Relaxed structures: TiTaC2

In TiTaC2, one Ti atom in 8 was replaced by V, Hf or W. All runs used one cell of 32 atoms, in which the atoms and the lattice relaxed.

V substituting for Ti in TiTaC2 (Pmmn), 1 in 8, relaxed in r2SCAN:
{"group": "Fmm2", "cell": {"a": 8.786, "b": 12.432, "c": 12.409}, "sites": [["C", "8b", 0.25, 0.25, 0.1884], ["C", "8b", 0.25, 0.25, 0.4365], ["C", "8c", 0, 0.1244, 0.3101], ["C", "8c", 0, 0.1248, 0.8115], ["C", "8c", 0, 0.125, 0.5639], ["C", "8c", 0, 0.1252, 0.0639], ["C", "8d", 0.2493, 0, 0.1891], ["C", "8d", 0.2496, 0, 0.9363], ["Ta", "4a", 0, 0, 0.4349], ["Ta", "4a", 0, 0, 0.9366], ["Ta", "8c", 0, 0.2478, 0.4333], ["Ta", "16e", 0.2476, 0.1244, 0.0653], ["Ti", "4a", 0, 0, 0.6892], ["Ti", "8c", 0, 0.2491, 0.1882], ["Ti", "16e", 0.2495, 0.1242, 0.3104], ["V", "4a", 0, 0, 0.1941]]}

V substituting for Ti in TiTaC2 (Pmmn), 1 in 8, relaxed in PBEsol:
{"group": "Fmm2", "cell": {"a": 8.734, "b": 12.354, "c": 12.324}, "sites": [["C", "8b", 0.25, 0.25, 0.1891], ["C", "8b", 0.25, 0.25, 0.436], ["C", "8c", 0, 0.1243, 0.3095], ["C", "8c", 0, 0.1248, 0.811], ["C", "8c", 0, 0.1249, 0.0646], ["C", "8c", 0, 0.125, 0.5643], ["C", "8d", 0.2488, 0, 0.1896], ["C", "8d", 0.2498, 0, 0.9358], ["Ta", "4a", 0, 0, 0.4349], ["Ta", "4a", 0, 0, 0.9365], ["Ta", "8c", 0, 0.2485, 0.434], ["Ta", "16e", 0.2483, 0.1245, 0.0651], ["Ti", "4a", 0, 0, 0.6891], ["Ti", "8c", 0, 0.2493, 0.1884], ["Ti", "16e", 0.2494, 0.1243, 0.3106], ["V", "4a", 0, 0, 0.1924]]}

Hf substituting for Ti in TiTaC2 (Pmmn), 1 in 8, relaxed in r2SCAN:
{"group": "Fmm2", "cell": {"a": 8.839, "b": 12.512, "c": 12.494}, "sites": [["C", "8b", 0.25, 0.25, 0.1883], ["C", "8b", 0.25, 0.25, 0.4362], ["C", "8c", 0, 0.1251, 0.8116], ["C", "8c", 0, 0.1251, 0.5638], ["C", "8c", 0, 0.1268, 0.0616], ["C", "8c", 0, 0.1271, 0.314], ["C", "8d", 0.2453, 0, 0.6881], ["C", "8d", 0.25, 0, 0.9363], ["Hf", "4a", 0, 0, 0.1889], ["Ta", "4a", 0, 0, 0.4368], ["Ta", "4a", 0, 0, 0.9341], ["Ta", "8c", 0, 0.2495, 0.9355], ["Ta", "16e", 0.2481, 0.1256, 0.564], ["Ti", "4a", 0, 0, 0.6893], ["Ti", "8c", 0, 0.2489, 0.6893], ["Ti", "16e", 0.2489, 0.1258, 0.8114]]}

Hf substituting for Ti in TiTaC2 (Pmmn), 1 in 8, relaxed in PBEsol:
{"group": "Fmm2", "cell": {"a": 8.787, "b": 12.433, "c": 12.411}, "sites": [["C", "8b", 0.25, 0.25, 0.1889], ["C", "8b", 0.25, 0.25, 0.4357], ["C", "8c", 0, 0.1251, 0.811], ["C", "8c", 0, 0.1251, 0.5643], ["C", "8c", 0, 0.127, 0.0619], ["C", "8c", 0, 0.1273, 0.3136], ["C", "8d", 0.245, 0, 0.6887], ["C", "8d", 0.25, 0, 0.9358], ["Hf", "4a", 0, 0, 0.1889], ["Ta", "4a", 0, 0, 0.437], ["Ta", "4a", 0, 0, 0.9343], ["Ta", "8c", 0, 0.2496, 0.9356], ["Ta", "16e", 0.2484, 0.1256, 0.5639], ["Ti", "4a", 0, 0, 0.689], ["Ti", "8c", 0, 0.249, 0.6891], ["Ti", "16e", 0.2489, 0.1257, 0.8115]]}

W substituting for Ti in TiTaC2 (Pmmn), 1 in 8, relaxed in r2SCAN:
{"group": "Fmm2", "cell": {"a": 8.803, "b": 12.456, "c": 12.436}, "sites": [["C", "8b", 0.25, 0.25, 0.1883], ["C", "8b", 0.25, 0.25, 0.4365], ["C", "8c", 0, 0.1248, 0.8115], ["C", "8c", 0, 0.1252, 0.5639], ["C", "8c", 0, 0.1257, 0.3112], ["C", "8c", 0, 0.1257, 0.0632], ["C", "8d", 0.2489, 0, 0.6893], ["C", "8d", 0.2496, 0, 0.9363], ["Ta", "4a", 0, 0, 0.4361], ["Ta", "4a", 0, 0, 0.9353], ["Ta", "8c", 0, 0.2483, 0.4334], ["Ta", "16e", 0.2489, 0.1249, 0.0648], ["Ti", "4a", 0, 0, 0.6894], ["Ti", "8c", 0, 0.2498, 0.6883], ["Ti", "16e", 0.2499, 0.1246, 0.8107], ["W", "4a", 0, 0, 0.1935]]}

W substituting for Ti in TiTaC2 (Pmmn), 1 in 8, relaxed in PBEsol:
{"group": "Fmm2", "cell": {"a": 8.752, "b": 12.379, "c": 12.357}, "sites": [["C", "8b", 0.25, 0.25, 0.1889], ["C", "8b", 0.25, 0.25, 0.436], ["C", "8c", 0, 0.1248, 0.811], ["C", "8c", 0, 0.1252, 0.5643], ["C", "8c", 0, 0.1257, 0.0636], ["C", "8c", 0, 0.1257, 0.3108], ["C", "8d", 0.249, 0, 0.6897], ["C", "8d", 0.2497, 0, 0.9358], ["Ta", "4a", 0, 0, 0.436], ["Ta", "4a", 0, 0, 0.9351], ["Ta", "8c", 0, 0.2489, 0.4341], ["Ta", "16e", 0.2495, 0.125, 0.0646], ["Ti", "4a", 0, 0, 0.6892], ["Ti", "8c", 0, 0.2498, 0.6885], ["Ti", "16e", 0.2499, 0.1248, 0.8109], ["W", "4a", 0, 0, 0.1921]]}
